Crystal record: CoAgCu4 (Cm)

CoAgCu4 was modelled from NiAgCu4 (Cm; itself made from Cu by substitution) by replacing Ni by Co.

Method
We optimised the atoms and lattice with plane-wave PBE in VASP, keeping the symmetry. We then ran LDA (GPAW) on the result. For comparison we relaxed it with the machine-learned potential PET-OMat-S.

Computing times, on virtual CPUs of a shared server
Method | k-points | One run
PBE (VASP) | 11×11×7 | not given
LDA (GPAW) | 11×11×7 | 8.9 min on 8 CPUs
PET-OMat-S | n/a | under 1 s on 1 CPU
One run is the wall time to compute the 6-atom cell from scratch, at fixed geometry with those k-points, plus any analysis of its bands, orbitals and charges, which differs between methods.

The density of states is a broadened average over interpolated bands, and can be 20% or more from the value at the Fermi level itself. The spins were started parallel, and another order may lie lower.

Structure
The crystal is monoclinic (Cm). Its primitive cell in JSON:
{"lattice_angstrom": [[4.1718, -1.8419, -0.0183], [4.1718, 1.8419, -0.0183], [-1.691, 0.0, 5.0282]], "species": ["Co", "Cu", "Cu", "Cu", "Cu", "Ag"], "fractional": [[0.6683, 0.6683, 0.846], [0.0056, 0.0056, 0.0092], [0.0011, 0.0011, 0.4934], [0.6592, 0.6592, 0.3228], [0.3314, 0.3314, 0.1631], [0.3343, 0.3343, 0.6655]]}

Properties
Property | PBE | PET-OMat-S | LDA
Formation energy (eV/atom) | 0.195 | 0.192 | n/a
Spin moment per atom (μB) | 0.25 | n/a | 0.23
Volume per atom (Å³) | 12.86 | 12.69 | n/a
Bulk modulus (GPa) | n/a | 133 | n/a
Density of states at E_F (states/eV per atom) | 0.81 | n/a | 0.98

It has no band gap in PBE, and the states at the Fermi level are mainly Co d. In Quantum ESPRESSO, PBE gives a density of states at E_F of 0.89 states/eV per atom.

Stability
At 0 K, PET-OMat-S finds no imaginary vibration in a supercell of 48 atoms. In PBE it is unstable against its elements.